K2Li4BiAs (Pmm2)

This crystal was derived from KLi2As (Pmmn) by replacing 50% of the As by Bi in an ordered pattern.

Our DFT code relaxed the cell in HSE06, with our DFT code's soft PAW datasets, plane waves to 420 eV, Gaussian smearing of 0.02 eV. A copy was also relaxed with r2SCAN (our DFT code), the machine-learned potential MACE-MPA-0+D3(BJ) and rSCAN (VASP).

Computing times, on virtual CPUs of a shared AMD EPYC server
Method | k-points | One run
HSE06 (our DFT code) | 6×4×4 | 1.7 min on 2 CPUs
r2SCAN (our DFT code) | 6×4×4 | 52 s on 1 CPU
rSCAN (VASP) | 6×4×4 | not given
RS-DDH (our DFT code) | 4×2×3 | 54 s on 1 CPU
MACE-MPA-0+D3(BJ) | n/a | under 1 s on 1 CPU
One run is the wall time to compute the 8-atom cell from scratch, at fixed geometry with those k-points, plus any analysis of its bands, orbitals and charges, which differs between methods. One run of RS-DDH (our DFT code) leaves out the run for its permittivity.

Spin-orbit coupling is left out of the properties listed below, though the crystal holds Bi.

The crystal is orthorhombic (Pmm2). Its primitive cell in extended XYZ format, in Å:
8
Lattice="4.6387 0 0 0 6.9137 0 0 0 6.529" pbc="T T T"
Li 2.319 2.183 3.948
Li 0 1.468 2.694
Li 2.319 4.731 3.948
Li 0 5.446 2.694
K 2.319 3.457 0.59
K 0 0 5.787
Bi 2.319 0 2.11
As 0 3.457 4.346

Property | HSE06 | r2SCAN | MACE-MPA-0+D3(BJ) | rSCAN
Band gap (eV) | 0.83 | 0.76 | n/a | 0.64
Formation energy (eV/atom) | −0.615 | −0.654 | −0.540 | −0.637
Volume per atom (Å³) | 26.17 | 26.19 | 24.58 | 26.48
Bulk modulus (GPa) | n/a | n/a | 23 | n/a
Harmonic-mean electron mass (m_e) | n/a | 0.201 | n/a | 0.186
Harmonic-mean hole mass (m_e) | n/a | 0.31 | n/a | 0.28

In HSE06 the gap is direct. rVV10 in our DFT code disagrees on the band gap, giving 0.25 eV. All-electron WC in the program FLEUR disagrees on the band gap, giving 0.28 eV. TM in the program VASP has no result, as its relaxation didn't settle in 14 steps.

At 0 K, HSE06 finds no imaginary vibration at the zone centre. Its HSE06 energy of mixing from KLi2As and KLi2Bi in the Pmmn structure is +12 meV/atom.